Relaxed structures: Au4Cu

Films of Au4Cu with (001) faces were cut to different thicknesses. Each has the bulk's composition, and bare surfaces. Indices refer to the conventional cell of the ordered crystal (C2/m). On the tetragonal axes of the simpler crystal in which Cu and Au aren't told apart, (001) is of the type {103}. The in-plane lattice was held at the bulk's, and all atoms relaxed.

Au4Cu (C2/m), relaxed in PBE (VASP):
{"group": "C2/m", "cell": {"a": 9.865, "b": 2.927, "c": 7.146, "beta": 125.32}, "sites": [["Au", "4i", 0.0893, 0.5, 0.8783], ["Au", "4i", 0.2165, 0, 0.3057], ["Cu", "2c", 0, 0, 0.5]]}

The (001) surface of Au4Cu (C2/m), 5.8 Å film, relaxed in PBE (VASP):
5
Lattice="5.1452 0 0 -0.8327 2.8063 0 0 0 17.4118" pbc="T T F"
Au 1.475 0.438 6.906
Au 4.025 1.194 6.909
Cu 2.332 2.219 8.706
Au 1.472 0.437 10.503
Au 4.022 1.193 10.505

The (001) surface of Au4Cu (C2/m), 11.7 Å film, relaxed in PBE (VASP):
10
Lattice="5.1452 0 0 -0.8327 2.8063 0 0 0 23.2425" pbc="T T F"
Au 3.42 1.015 6.718
Au 0.875 0.26 7.397
Cu 2.188 2.176 8.793
Au 4.647 1.379 9.764
Au 2.068 0.614 10.97
Au 3.782 2.649 12.273
Au 1.202 1.884 13.479
Cu 3.662 1.087 14.449
Au 0.662 0.196 15.845
Au 2.43 2.248 16.525

The (001) surface of Au4Cu (C2/m), 17.5 Å film, relaxed in PBE (VASP):
15
Lattice="5.1452 0 0 -0.8327 2.8063 0 0 0 29.0732" pbc="T T F"
Au 3.44 1.021 6.696
Au 0.892 0.265 7.423
Cu 2.234 2.19 8.772
Au 4.662 1.383 9.795
Au 2.088 0.62 10.942
Au 3.762 2.643 12.322
Au 1.189 1.88 13.411
Cu 3.517 1.044 14.537
Au 0.7 0.208 15.662
Au 2.44 2.251 16.751
Au -0.199 1.468 18.131
Au 2.372 0.704 19.278
Cu 3.968 2.704 20.301
Au 0.997 1.823 21.65
Au 3.594 1.067 22.377
